Computed properties of Nb2Ru3IrCo2 (Pmm2)

Nb2Ru3IrCo2 was derived from Ta2Ru3IrCo2 (Pmm2; itself made from TaCo3 by substitution) by replacing Ta by Nb.

How was it computed?
The geometry is from r2SCAN (VASP, 450 eV cutoff) under symmetry constraints. Values from PBEsol (VASP) and the machine-learned potential SevenNet-0 follow a separate relaxation.

Computing times, on virtual CPUs of a shared Intel Xeon server
Method | k-points | One run
r2SCAN (VASP) | 10×10×5 | not given
r2SCAN (GPAW) | 10×10×5 | 8.6 min on 8 CPUs
PBEsol (VASP) | 10×10×5 | not given
SevenNet-0 | n/a | under 1 s on 1 CPU
One run is the wall time to compute the 8-atom cell from scratch, at fixed geometry with those k-points, plus any analysis of its bands, orbitals and charges, which differs between methods.

The properties listed below are for a state with no moment on Co. The density of states is a broadened average over interpolated bands, and can be 20% or more from the value at the Fermi level itself.

Where are the atoms?
The crystal is orthorhombic (Pmm2). Its primitive cell in extended XYZ format, in Å:
8
Lattice="3.8411 0 0 0 3.7977 0 0 0 7.5222" pbc="T T T"
Co 0 1.899 1.83
Co 1.921 1.899 0.033
Ru 1.921 0 1.843
Ru 0 1.899 5.691
Ru 1.921 1.899 3.699
Nb 0 0 0.061
Nb 0 0 3.714
Ir 1.921 0 5.695

What does the calculation predict?
Property | r2SCAN | PBEsol | SevenNet-0
Formation energy (eV/atom) | −0.197 | −0.241 | −0.176
Volume per atom (Å³) | 13.72 | 13.48 | 14.10
Bulk modulus (GPa) | n/a | n/a | 231
Density of states at E_F (states/eV per atom) | 0.92 | 0.97 | n/a

It has no band gap in r2SCAN, and the states at the Fermi level are mainly Ru d and Co d.

What is known of its stability?
At 0 K, SevenNet-0 finds no imaginary vibration in a supercell of 32 atoms.